Relaxed structures: WMo2Ge2Si4

In WMo2Ge2Si4, every Mo atom was replaced by Ti, V or Nb. Each began in the structure of WMo2Ge2Si4, and the atoms and the lattice relaxed within its symmetry.

WMo2Ge2Si4 (C2/m), relaxed in PBEsol (VASP):
{"group": "C2/m", "cell": {"a": 12.527, "b": 3.235, "c": 7.934, "beta": 129.21}, "sites": [["Ge", "4i", 0.1642, 0, 0.8285], ["Mo", "4i", 0.1651, 0, 0.17], ["Si", "4i", 0.0038, 0.5, 0.1656], ["Si", "4i", 0.1669, 0, 0.5001], ["W", "2d", 0, 0.5, 0.5]]}

WTi2Ge2Si4 (C2/m), relaxed in PBEsol (VASP):
{"group": "C2/m", "cell": {"a": 12.73, "b": 3.213, "c": 8.14, "beta": 129.35}, "sites": [["Ge", "4i", 0.1621, 0, 0.8268], ["Si", "4i", 0.0039, 0.5, 0.1689], ["Si", "4i", 0.1622, 0, 0.4937], ["Ti", "4i", 0.1681, 0, 0.1703], ["W", "2d", 0, 0.5, 0.5]]}

WV2Ge2Si4 (C2/m), relaxed in PBEsol (VASP):
{"group": "C2/m", "cell": {"a": 12.366, "b": 3.197, "c": 7.889, "beta": 129.37}, "sites": [["Ge", "4i", 0.1675, 0, 0.8324], ["Si", "4i", 0.0039, 0.5, 0.1622], ["Si", "4i", 0.1687, 0, 0.4994], ["V", "4i", 0.1655, 0, 0.1692], ["W", "2d", 0, 0.5, 0.5]]}

WNb2Ge2Si4 (C2/m), relaxed in PBEsol (VASP):
{"group": "C2/m", "cell": {"a": 12.776, "b": 3.273, "c": 8.145, "beta": 129.53}, "sites": [["Ge", "4i", 0.1615, 0, 0.8262], ["Nb", "4i", 0.1662, 0, 0.1692], ["Si", "4i", 0.0029, 0.5, 0.1677], ["Si", "4i", 0.1625, 0, 0.495], ["W", "2d", 0, 0.5, 0.5]]}

WTi2Ge2Si4 (C2/m), held on the lattice of WMo2Ge2Si4, relaxed in r2SCAN (VASP):
{"group": "C2/m", "cell": {"a": 12.557, "b": 3.248, "c": 7.933, "beta": 129.09}, "sites": [["Ge", "4i", 0.1613, 0, 0.8272], ["Si", "4i", 0.0047, 0.5, 0.1689], ["Si", "4i", 0.1617, 0, 0.4923], ["Ti", "4i", 0.169, 0, 0.1708], ["W", "2d", 0, 0.5, 0.5]]}

WTi2Ge2Si4 (C2/m), held on the lattice of WMo2Ge2Si4, relaxed in PBEsol (VASP):
{"group": "C2/m", "cell": {"a": 12.527, "b": 3.235, "c": 7.934, "beta": 129.21}, "sites": [["Ge", "4i", 0.1623, 0, 0.828], ["Si", "4i", 0.0043, 0.5, 0.168], ["Si", "4i", 0.1628, 0, 0.4936], ["Ti", "4i", 0.1688, 0, 0.1706], ["W", "2d", 0, 0.5, 0.5]]}
